Crystal record: RhCuF6 (C2/m)

This crystal was derived from CoCuF6 (C2/m) by replacing Co by Rh.

Method
Our DFT code relaxed the cell in rVV10, with our DFT code's soft PAW datasets, plane waves to 420 eV, Gaussian smearing of 0.1 eV. A copy was also relaxed with r2SCAN+rVV10 (our DFT code).

Computing times, on virtual CPUs of a shared AMD EPYC server
Method | k-points | One run
rVV10 (our DFT code) | 9×9×8 | 1.8 min on 1 CPU
r2SCAN+rVV10 (our DFT code) | 9×9×8 | 55 s on 2 CPUs
HSE06 (our DFT code) | 7×7×7 | 49 s on 8 CPUs
HISS (our DFT code) | 5×5×5 | 82 s on 2 CPUs
One run is the wall time to compute the 8-atom cell from scratch, at fixed geometry with those k-points, plus any analysis of its bands, orbitals and charges, which differs between methods.

A machine-learned potential finds that this structure, once disturbed, distorts and gains at least 13 meV per atom. rVV10 often misses the gap of magnetic compounds like this one. Bulk RhCuF6 was computed with parallel spins. At its relaxed geometry under rVV10, the lower of two antiparallel starts ends within 15 meV per magnetic atom, so the true order is left open. The geometry comes from the rVV10 functional, which tends to make lattice constants too large, by up to about 3%.

Structure
The crystal is monoclinic (C2/m). Its primitive cell in JSON:
{"lattice_angstrom": [[2.5518, -4.1159, -0.0044], [2.5518, 4.1159, -0.0044], [-1.4947, 0.0, 4.8783]], "species": ["F", "F", "F", "F", "F", "F", "Rh", "Cu"], "fractional": [[0.266, 0.266, 0.734], [0.734, 0.734, 0.266], [0.9065, 0.5985, 0.7524], [0.0935, 0.4015, 0.2476], [0.4015, 0.0935, 0.2476], [0.5985, 0.9065, 0.7524], [0.5, 0.5, 0.5], [0.0, 0.0, 0.0]]}

Properties
Method | Formation energy (eV/atom) | Spin moment per atom (μB) | Volume per atom (Å³) | Bulk modulus (GPa)
rVV10 | −1.584 | 0.25 | 12.80 | 36
r2SCAN+rVV10 | −1.733 | 0.25 | 12.16 | n/a

It has no band gap in rVV10, and the states at the Fermi level are mainly Rh d and F p. Local-orbital PBEsol in the program CP2K disagrees on the spin moment per atom, giving 0.00 μB. PBEsol+DMFT in the program w2dynamics has no result, as its self-consistent loop didn't settle.

Stability
At 0 K, rVV10 finds it unstable, with imaginary vibration at the zone centre (down to 131i cm⁻¹).